Crystal record: Cu2CdSnTe4 (Aem2)

Cu2CdSnTe4 was modelled from Cu2CdSnTe4 (I-42m) by rearranging the Cu and Sn atoms into a pattern of space group Aem2.

How was it computed?
r2SCAN: meta-GGA DFT (our DFT code), gave the structure
HSE06: hybrid DFT (VASP), at the r2SCAN geometry
PBEsol: plane-wave DFT (our DFT code), relaxed for itself

Computing times, on virtual CPUs of a shared AMD EPYC server
Method | k-points | One run
r2SCAN (our DFT code) | 4×4×4 | 1.9 min on 2 CPUs
r2SCAN (VASP) | 4×4×4 | not given
PBEsol (our DFT code) | 4×4×4 | 2.7 min on 1 CPU
r2SCAN+SOC (our DFT code) | 4×4×4 | 3.2 min on 12 CPUs
HSE06 (VASP) | 4×4×4 | not given
One run is the wall time to compute the 16-atom cell from scratch, at fixed geometry with those k-points, plus any analysis of its bands, orbitals and charges, which differs between methods. HSE06 (VASP) takes its exact exchange from every second k-point along each axis.

HSE06 tends to make a metal's bands too wide and its moments too large, so a GGA is often nearer to measurement. The density of states is a broadened average over interpolated bands, and can be 20% or more from the value at the Fermi level itself.

Where are the atoms?
The crystal is orthorhombic (Aem2). Its primitive cell in POSCAR format:
Cu2CdSnTe4
1.0
-3.1315 3.1315 6.1918
3.1315 -3.1315 6.1918
6.2768 6.2768 0
Cu Sn Cd Te
4 2 2 8
Direct
0.9911 0.4911 0.25
0.4911 0.9911 0.25
0.5006 0.5006 0.0099
0.0006 0.0006 0.4901
0.5107 0.0107 0.75
0.0107 0.5107 0.75
0.0005 0.0005 0.028
0.5005 0.5005 0.472
0.1444 0.6064 0.0245
0.6444 0.1064 0.4755
0.1351 0.1351 0.2733
0.6112 0.6112 0.7626
0.6064 0.1444 0.0245
0.1064 0.6444 0.4755
0.6351 0.6351 0.2267
0.1112 0.1112 0.7374

What is known of its stability?
At 0 K, PBEsol finds no imaginary vibration at the zone centre. In r2SCAN another ordering, of space group I-42m, lies 56 meV/atom lower.

What does the calculation predict?
Property | Method and value
Formation energy (eV/atom) | r2SCAN gives −0.216, PBEsol gives −0.119
Volume per atom (Å³) | r2SCAN gives 30.43, PBEsol gives 29.57
Bulk modulus (GPa) | PBEsol gives 49
Density of states within 0.4 eV of E_F (states/eV per atom) | r2SCAN gives 0.30, HSE06 gives 0.16, PBEsol gives 0.33

It has no band gap in r2SCAN. It has none in HSE06 either.

What has been measured?
A sample of this composition has been made, with a cell that fits I-42m (quoted by Sarmadian et al., 2016).